Relaxed structures: La2Pt3AuAl4

One point defect at a time was put into La2Pt3AuAl4: Pt vacancy (5-fold site); Au vacancy; La interstitial. The perfect cell has 40 atoms. Its lattice was held, and the atoms relaxed.

La2Pt3AuAl4 (P-4m2), relaxed in r2SCAN:
{"group": "P-4m2", "cell": {"a": 4.421, "c": 10.172}, "sites": [["Al", "1c", 0.5, 0.5, 0.5], ["Al", "1d", 0, 0, 0.5], ["Al", "2g", 0, 0.5, 0.8724], ["Au", "1b", 0.5, 0.5, 0], ["La", "2g", 0, 0.5, 0.2504], ["Pt", "1a", 0, 0, 0], ["Pt", "2g", 0, 0.5, 0.6278]]}

La2Pt3AuAl4 (P-4m2), relaxed in PBEsol:
{"group": "P-4m2", "cell": {"a": 4.37, "c": 10.194}, "sites": [["Al", "1c", 0.5, 0.5, 0.5], ["Al", "1d", 0, 0, 0.5], ["Al", "2g", 0, 0.5, 0.8713], ["Au", "1b", 0.5, 0.5, 0], ["La", "2g", 0, 0.5, 0.2507], ["Pt", "1a", 0, 0, 0], ["Pt", "2g", 0, 0.5, 0.6286]]}

A neutral Pt vacancy (5-fold site) in La2Pt3AuAl4 (P-4m2), 40-atom cell, relaxed in r2SCAN:
39
Lattice="0 8.8425 0 -8.8425 0 0 4.4213 4.4213 10.1719" pbc="T T T"
Pt 0 0.039 0
Au -6.687 2.211 0.002
Au -2.155 2.211 0.002
Pt -4.421 4.419 0.008
Pt 0 4.382 0
Au -6.618 6.632 0.007
Au -2.224 6.632 0.007
Pt -4.421 8.845 0.008
Al -6.624 4.429 1.319
Al -2.219 4.429 1.319
Al -6.624 8.834 1.319
Al -2.219 8.834 1.319
La -4.421 2.211 2.457
La 0 6.632 2.459
La 0 2.211 2.609
La -4.421 6.632 2.579
Pt -6.677 4.379 3.816
Pt -2.166 4.379 3.816
Pt -6.677 8.885 3.816
Pt -2.166 8.885 3.816
Al -6.469 2.211 5.032
Al -2.374 2.211 5.032
Al 0 4.579 5.039
Al 0 8.685 5.039
Al -4.421 4.392 5.052
Al -2.18 6.632 5.055
Al 2.18 6.632 5.055
Al -4.421 8.872 5.052
Pt -4.421 6.632 6.294
Pt 0 6.632 6.466
Pt -4.421 11.053 6.463
La -2.232 4.435 7.629
La 2.231 4.435 7.629
La -2.232 8.829 7.629
La 2.231 8.829 7.629
Al -4.421 6.632 8.79
Al 0 6.632 8.931
Al -4.421 11.053 8.934
Al 0 11.053 8.928

A neutral Pt vacancy (5-fold site) in La2Pt3AuAl4 (P-4m2), 40-atom cell, relaxed in PBEsol:
39
Lattice="0 8.7405 0 -8.7405 0 0 4.3702 4.3702 10.1941" pbc="T T T"
Pt 0 0.019 0.013
Au -6.581 2.185 0.013
Au -2.16 2.185 0.013
Pt 0 4.351 0.013
Al -6.539 4.384 1.325
Al -2.202 4.384 1.325
Al -6.539 8.727 1.325
Al -2.202 8.727 1.325
La -4.37 2.185 2.495
La 0 6.555 2.484
La 0 2.185 2.567
La -4.37 6.555 2.587
Pt -6.595 4.333 3.813
Pt -2.146 4.333 3.813
Pt -6.595 8.778 3.813
Pt -2.146 8.778 3.813
Al -6.483 2.185 5.091
Al -2.258 2.185 5.091
Al -4.37 4.354 5.072
Al 0 4.438 5.094
Al -2.169 6.555 5.073
Al 2.169 6.555 5.073
Al 0 8.673 5.094
Al -4.37 8.756 5.072
Pt -4.37 6.555 6.353
Pt 0 6.555 6.456
Pt -4.37 10.926 6.46
La -2.221 4.401 7.65
La 2.221 4.401 7.65
La -2.221 8.71 7.65
La 2.221 8.71 7.65
Al -4.37 6.555 8.848
Al 0 10.926 8.809
Al 0 6.555 8.922
Al -4.37 10.926 8.933
Pt 0 8.764 10.171
Au -2.141 10.926 10.178
Au 2.141 10.926 10.178
Pt 0 13.087 10.171

A neutral Au vacancy in La2Pt3AuAl4 (P-4m2), 40-atom cell, relaxed in r2SCAN:
{"group": "I-4m2", "cell": {"a": 8.843, "c": 20.344}, "sites": [["Al", "2c", 0, 0.5, 0.25], ["Al", "2d", 0, 0.5, 0.75], ["Al", "4e", 0, 0, 0.2479], ["Al", "8h", 0.2467, 0.2533, 0.25], ["Al", "8i", 0, 0.2372, 0.0551], ["Al", "8i", 0, 0.2489, 0.5662], ["Au", "2b", 0, 0, 0.5], ["Au", "4f", 0, 0.5, 0.5017], ["La", "8i", 0, 0.2511, 0.8745], ["La", "8i", 0, 0.256, 0.3757], ["Pt", "8g", 0.2468, 0.2468, 0.5], ["Pt", "8i", 0, 0.2479, 0.6883], ["Pt", "8i", 0, 0.2497, 0.1808]]}

A neutral Au vacancy in La2Pt3AuAl4 (P-4m2), 40-atom cell, relaxed in PBEsol:
{"group": "I-4m2", "cell": {"a": 8.74, "c": 20.388}, "sites": [["Al", "2c", 0, 0.5, 0.25], ["Al", "2d", 0, 0.5, 0.75], ["Al", "4e", 0, 0, 0.2475], ["Al", "8h", 0.2454, 0.2546, 0.25], ["Al", "8i", 0, 0.2275, 0.0531], ["Al", "8i", 0, 0.2489, 0.5674], ["Au", "2b", 0, 0, 0.5], ["Au", "4f", 0, 0.5, 0.5015], ["La", "8i", 0, 0.2521, 0.8738], ["La", "8i", 0, 0.2586, 0.3765], ["Pt", "8g", 0.2441, 0.2441, 0.5], ["Pt", "8i", 0, 0.2474, 0.6884], ["Pt", "8i", 0, 0.2506, 0.1793]]}

A neutral La interstitial in La2Pt3AuAl4 (P-4m2), 40-atom cell, relaxed in r2SCAN:
41
Lattice="0 8.8425 0 -8.8425 0 0 4.4213 4.4213 10.1719" pbc="T T T"
Pt -4.421 0.466 0.105
Pt 0 8.692 0.085
Au -6.706 2.224 0.171
Au -2.137 2.224 0.171
Au -6.705 6.381 0.215
Au -2.137 6.381 0.215
La -4.421 4.203 0.849
Al -6.566 8.716 1.255
Al -2.276 8.716 1.255
Al -7.309 4.352 1.669
Al -1.533 4.352 1.669
La 0 1.883 2.683
La -4.421 6.71 2.684
La 0 6.889 2.749
La -4.421 1.856 2.873
Pt -6.568 4.315 3.904
Pt -2.275 4.315 3.904
Pt -6.662 8.774 3.896
Pt -2.18 8.774 3.896
Al -4.421 4.31 5.122
Al 0 4.43 5.057
Al -6.584 6.497 5.127
Al -2.259 6.497 5.127
Al -4.421 8.634 5.098
Al -2.135 11.018 5.203
Al 2.135 11.018 5.203
Al 0 9.013 5.353
Pt 0 6.678 6.231
Pt -4.421 10.944 6.399
Pt -4.421 6.447 6.455
Pt 0 11.282 6.574
La -2.589 8.709 7.574
La 2.589 8.709 7.574
La -2.226 4.349 7.707
La 2.226 4.349 7.707
Pt 0 9.073 8.132
Al 0 6.644 8.633
Al -4.421 11.024 8.925
Al -4.421 6.388 8.967
Al 0 11.394 9.25
Pt -4.421 8.701 9.989

A neutral La interstitial in La2Pt3AuAl4 (P-4m2), 40-atom cell, relaxed in PBEsol:
41
Lattice="0 8.7405 0 -8.7405 0 0 4.3702 4.3702 10.1941" pbc="T T T"
Pt -4.37 0.482 0.14
Pt 0 8.586 0.095
Au -6.633 2.204 0.163
Au -2.107 2.204 0.163
Au -6.642 6.293 0.201
Au -2.098 6.293 0.201
La -4.37 4.159 0.879
Al -6.492 8.605 1.279
Al -2.249 8.605 1.279
Al -7.246 4.296 1.667
Al -1.495 4.296 1.667
La 0 1.843 2.686
La -4.37 6.617 2.695
La 0 6.812 2.757
La -4.37 1.853 2.876
Pt -6.485 4.264 3.895
Pt -2.256 4.264 3.895
Pt -6.591 8.676 3.893
Pt -2.149 8.676 3.893
Al -4.37 4.25 5.144
Al 0 4.378 5.056
Al -6.52 6.426 5.131
Al -2.221 6.426 5.131
Al -4.37 8.543 5.101
Al -2.108 10.89 5.216
Al 2.108 10.89 5.216
Al 0 8.901 5.373
Pt 0 6.591 6.277
Pt -4.37 10.808 6.409
Pt -4.37 6.371 6.462
Pt 0 11.162 6.609
La -2.56 8.592 7.58
La 2.56 8.592 7.58
La -2.191 4.307 7.718
La 2.191 4.307 7.718
Pt 0 9.005 8.192
Al 0 6.584 8.677
Al -4.37 10.91 8.907
Al -4.37 6.291 8.96
Al 0 11.294 9.305
Pt -4.37 8.596 9.974
